Hf2CuC (P63/mmc)

This crystal was modelled from Nb2CuC (P63/mmc) by replacing Nb by Hf.

How was it computed?
Our DFT code relaxed the cell in r2SCAN, with our DFT code's soft PAW datasets, plane waves to 500 eV, Gaussian smearing of 0.1 eV. That geometry also served for the hybrid HSE06 (our DFT code). A copy was also relaxed with PBEsol (our DFT code).

Computing times, on virtual CPUs of a shared AMD EPYC server
Method | k-points | One run
r2SCAN (our DFT code) | 15×15×3 | 69 s on 1 CPU
r2SCAN (GPAW) | 15×15×3 | not given
PBEsol (our DFT code) | 15×15×3 | 38 s on 1 CPU
MS-B86bl (VASP) | 15×15×3 | not given
r2SCAN+SOC (our DFT code) | 15×15×3 | 1.9 min on 4 CPUs
HSE06 (our DFT code) | 12×12×3 | 79 s on 8 CPUs
One run is the wall time to compute the 8-atom cell from scratch, at fixed geometry with those k-points, plus any analysis of its bands, orbitals and charges, which differs between methods.

The formation energy's elemental references include diamond-cubic C. HSE06 tends to make a metal's bands too wide and its moments too large, so a GGA is often nearer to measurement. The density of states is a broadened average over interpolated bands, and can be 20% or more from the value at the Fermi level itself.

Where are the atoms?
The crystal is hexagonal (P63/mmc). Its primitive cell in JSON:
{"lattice_angstrom": [[3.2558, 0.0, 0.0], [-1.6279, 2.8196, 0.0], [0.0, 0.0, 13.3637]], "species": ["C", "C", "Cu", "Cu", "Hf", "Hf", "Hf", "Hf"], "fractional": [[0.0, 0.0, 0.0], [0.0, 0.0, 0.5], [0.3333, 0.6667, 0.25], [0.6667, 0.3333, 0.75], [0.3333, 0.6667, 0.5973], [0.6667, 0.3333, 0.4027], [0.6667, 0.3333, 0.0973], [0.3333, 0.6667, 0.9027]]}

What is known of its stability?
At 0 K, PBEsol finds an imaginary vibration in a supercell of 400 atoms, which may only come from too few k-points.

What does the calculation predict?
Formation energy (eV/atom): r2SCAN gives −0.506, PBEsol gives −0.453
Volume per atom (Å³): r2SCAN gives 15.34, PBEsol gives 15.02
Bulk modulus (GPa): PBEsol gives 153
Density of states at E_F (states/eV per atom): r2SCAN gives 0.62, HSE06 gives 0.52, PBEsol gives 0.69
Shear modulus (GPa): PBEsol gives 50
Debye temperature from elasticity (K): PBEsol gives 276

It has no band gap in r2SCAN. It has none in HSE06 either.